Trigonal TlNiInF6 from first principles

TlNiInF6 was modelled from TlNiGaF6 (P312) by replacing Ga by In.

The geometry is from r2SCAN (VASP, 520 eV cutoff) under symmetry constraints. Single-point runs followed with the hybrid HSE06 (VASP). Values from PBEsol (GPAW) follow a separate relaxation.

Computing times, on virtual CPUs of a shared Intel Xeon server
Method | k-points | One run
r2SCAN (VASP) | 5×5×4 | not given
PBEsol (GPAW) | 5×5×4 | 2.2 min on 2 CPUs
TPSS (VASP) | 5×5×4 | not given
SCAN+rVV10 (VASP) | 5×5×4 | not given
DD-RSH-CAM (VASP) | 3×3×2 | not given
HSE06 (VASP) | 3×3×3 | not given
PBEsol+DMFT (w2dynamics) | 8×8×6 | not given
One run is the wall time to compute the 9-atom cell from scratch, at fixed geometry with those k-points, plus any analysis of its bands, orbitals and charges, which differs between methods. One run of DD-RSH-CAM (VASP) leaves out the run for its permittivity. Semilocal runs correct the energies, forces and stresses of HSE06 (VASP) for a coarse k-mesh, and a single run's time leaves them out. DMFT's k-points and times are for primitive cells, which can have fewer atoms, and one run covers its bands and all the iterations of its loop.

Spin-orbit coupling is left out of the properties listed below, though the crystal holds Tl. The HSE06 k-mesh is coarse, which can put its gap about 0.05 eV off. The spins were started parallel, and another order may lie lower. A review of the runs doubts the band gap from HSE06 (VASP), as the k-points may have missed a band edge, or a crossing of bands.

The crystal is trigonal (P312). Its primitive cell in extended XYZ format, in Å:
9
Lattice="5.4817 0 0 -2.7408 4.7473 0 0 0 5.9505" pbc="T T T"
F -0.685 4.693 4.091
F -0.982 1.808 4.091
F 1.666 2.993 4.091
F -1.666 2.993 1.86
F 0.684 4.693 1.86
F 0.982 1.808 1.86
Ni 0 3.165 2.975
In 2.741 1.582 2.975
Tl 0 0 0

At 0 K, PBEsol finds no imaginary vibration at the zone centre.

Property | r2SCAN | HSE06 | PBEsol
Band gap (eV) | 3.26 | 5.22 | 1.52
Formation energy (eV/atom) | −2.428 | n/a | −2.034
Spin moment per atom (μB) | 0.22 | 0.22 | 0.22
Volume per atom (Å³) | 17.21 | n/a | 17.02
Bulk modulus (GPa) | 40 | n/a | 37
Harmonic-mean electron mass (m_e) | 2.918 | n/a | 3.107

In r2SCAN the valence edge is mainly Ni d; the conduction edge is mainly Ni d. The hybrid DD-RSH-CAM in the program VASP disagrees on the band gap, giving 7.11 eV. The Bethe-Salpeter method HSE06+BSE in the program VASP has no result, as its attraction between an electron and a hole came out nearly as large as the gap, or larger. Dynamical mean-field theory (PBEsol+DMFT in w2dynamics; U = 8.9 eV and J = 0.93 eV on Ni d; a static U of 12 eV on F p) describes the paramagnet at 600 K. Such results depend on U and J, and a gap is typically 0.6 eV off. The paramagnet is an insulator, whose states are 6% Ni d just below the gap and 0% just above. It has a gap of about 4.3 eV and unscreened d moments of up to 1.9 μB.